Relaxed structures: Sn4S7Se

In Sn4S7Se, one Sn atom in 8 (site 4 of 4) was replaced by Sb or Bi. All runs used one cell of 24 atoms, in which the atoms and the lattice relaxed.

Sb substituting for Sn (site 4 of 4) in Sn4S7Se (Pm), 1 in 8, spin-polarized, relaxed in r2SCAN+D3(BJ) (VASP):
24
Lattice="6.3834 3.6923 -0.0001 -6.3834 3.6923 0.0001 -0.0004 -3.6923 11.9695" pbc="T T T"
S 3.217 1.883 0.063
S 3.217 5.502 0.063
Sn -1.072 1.848 1.544
Sb -4.249 3.692 1.524
Sn 2.136 3.692 1.535
Sn -1.072 5.536 1.544
S 1.04 1.89 3.013
S -2.085 3.692 3.02
S 4.255 3.692 2.993
S 1.04 5.495 3.013
S 0.006 0 6.015
S -3.194 1.848 6.012
S 3.189 1.844 6.011
S 0.004 3.692 6.021
Sn -2.128 0 7.455
Sn -5.318 1.846 7.472
Sn 1.066 1.846 7.472
Sn -2.127 3.692 7.463
S -1.069 -1.843 8.916
S -4.247 0 8.92
S 2.134 0 8.922
S -1.069 1.843 8.916
Se -0.004 0 11.895
Se 6.327 0 11.865

Sb substituting for Sn (site 4 of 4) in Sn4S7Se (Pm), 1 in 8, spin-polarized, relaxed in PBE+D3(BJ) (VASP):
24
Lattice="6.3962 3.7003 -0.0036 -6.3962 3.7003 0.0036 -0.007 -3.7003 11.6635" pbc="T T T"
S 3.219 1.884 0.002
S 3.219 5.517 0.002
Sn -1.076 1.852 1.503
Sb -4.26 3.7 1.484
Sn 2.139 3.7 1.49
Sn -1.076 5.548 1.503
S 1.045 1.89 2.986
S -2.095 3.7 2.995
S 4.262 3.7 2.963
S 1.045 5.51 2.986
S 0.005 0 5.812
S 3.19 1.848 5.805
S -3.207 1.853 5.809
S 0.002 3.7 5.818
Sn -2.136 0 7.267
Sn -5.331 1.85 7.291
Sn 1.065 1.85 7.288
Sn -2.135 3.7 7.277
S -1.076 -1.847 8.747
S -1.076 1.847 8.747
S -4.256 0 8.754
S 2.137 0 8.754
Se -0.012 0 11.525
Se -0.063 3.7 11.495

Bi substituting for Sn (site 4 of 4) in Sn4S7Se (Pm), 1 in 8, spin-polarized, relaxed in r2SCAN+D3(BJ) (VASP):
24
Lattice="6.4145 3.7125 -0.0011 -6.4145 3.7125 0.0011 -0.0023 -3.7125 11.9562" pbc="T T T"
S 3.267 1.951 0.037
S 3.267 5.474 0.037
Sn -1.077 1.861 1.545
Bi -4.277 3.712 1.516
Sn 2.151 3.712 1.534
Sn -1.077 5.564 1.545
S 1.016 1.95 3.032
S -2.043 3.712 3.04
S 4.282 3.712 2.997
S 1.016 5.475 3.032
S 0.005 0 6.013
S -3.214 1.859 6.01
S 3.201 1.854 6.009
S 0.002 3.712 6.025
Sn -2.141 0 7.445
Sn -5.346 1.857 7.466
Sn 1.069 1.856 7.465
Sn -2.14 3.712 7.458
S -1.077 -1.851 8.9
S -4.268 0 8.909
S 2.142 0 8.908
S -1.077 1.851 8.9
Se 6.297 0 11.823
Se -0.005 0 11.876

Bi substituting for Sn (site 4 of 4) in Sn4S7Se (Pm), 1 in 8, spin-polarized, relaxed in PBE+D3(BJ) (VASP):
24
Lattice="6.4281 3.7209 -0.0013 -6.4281 3.7209 0.0013 -0.0027 -3.7209 11.6559" pbc="T T T"
Sn -1.078 1.865 1.506
Bi -4.286 3.721 1.464
Sn 2.157 3.721 1.491
Sn -1.078 5.576 1.506
S 1.023 1.951 3.004
S -2.053 3.721 3.011
S 4.292 3.721 2.97
S 1.023 5.491 3.004
S 0.008 0 5.814
S -3.223 1.864 5.81
S 3.205 1.857 5.809
S 0.003 3.721 5.83
Sn -2.146 0 7.258
Sn -5.358 1.861 7.289
Sn 1.07 1.86 7.288
Sn -2.146 3.721 7.276
S -1.083 -1.853 8.735
S -4.275 0 8.746
S 2.147 0 8.746
S -1.083 1.853 8.735
Se -0.004 0 11.514
Se 6.303 0 11.456
S 3.275 -1.764 11.632
S 3.275 1.764 11.632
